Relaxed structures: ScZrCu2

One point defect at a time was put into ScZrCu2: Sc vacancy; Sc-on-Cu antisite; Zr vacancy. The perfect cell has 32 atoms. Its lattice was held, and the atoms relaxed.

ScZrCu2 (P4/mmm), relaxed in PBEsol (VASP):
{"group": "P4/mmm", "cell": {"a": 3.186, "c": 6.568}, "sites": [["Cu", "2g", 0, 0, 0.255], ["Sc", "1d", 0.5, 0.5, 0.5], ["Zr", "1c", 0.5, 0.5, 0]]}

A neutral Sc vacancy in ScZrCu2 (P4/mmm), 32-atom cell, relaxed in PBEsol (VASP):
{"group": "I4/mmm", "cell": {"a": 9.011, "c": 13.137}, "sites": [["Cu", "16n", 0, 0.2441, 0.3798], ["Cu", "16n", 0, 0.2614, 0.1286], ["Sc", "2b", 0, 0, 0.5], ["Sc", "4c", 0, 0.5, 0], ["Sc", "8h", 0.2372, 0.2372, 0], ["Zr", "4d", 0, 0.5, 0.25], ["Zr", "4e", 0, 0, 0.2409], ["Zr", "8f", 0.25, 0.25, 0.25]]}

A neutral Sc-on-Cu antisite in ScZrCu2 (P4/mmm), 32-atom cell, relaxed in PBEsol (VASP):
{"group": "I4mm", "cell": {"a": 9.011, "c": 13.137}, "sites": [["Cu", "2a", 0, 0, 0.1353], ["Cu", "2a", 0, 0, 0.6166], ["Cu", "2a", 0, 0, 0.8726], ["Cu", "4b", 0, 0.5, 0.1357], ["Cu", "4b", 0, 0.5, 0.3633], ["Cu", "8c", 0.2431, 0.2431, 0.3724], ["Cu", "8c", 0.2493, 0.2493, 0.1267], ["Sc", "2a", 0, 0, 0.3897], ["Sc", "8d", 0, 0.2455, 0.7507], ["Sc", "8d", 0, 0.2545, 0.2457], ["Zr", "8d", 0, 0.2463, 0.9974], ["Zr", "8d", 0, 0.2648, 0.504]]}

A neutral Zr vacancy in ScZrCu2 (P4/mmm), 32-atom cell, relaxed in PBEsol (VASP):
{"group": "I4/mmm", "cell": {"a": 9.011, "c": 13.137}, "sites": [["Cu", "16n", 0, 0.2415, 0.3779], ["Cu", "16n", 0, 0.2601, 0.1308], ["Sc", "4d", 0, 0.5, 0.25], ["Sc", "4e", 0, 0, 0.2385], ["Sc", "8f", 0.25, 0.25, 0.25], ["Zr", "2b", 0, 0, 0.5], ["Zr", "4c", 0, 0.5, 0], ["Zr", "8h", 0.2367, 0.2367, 0]]}
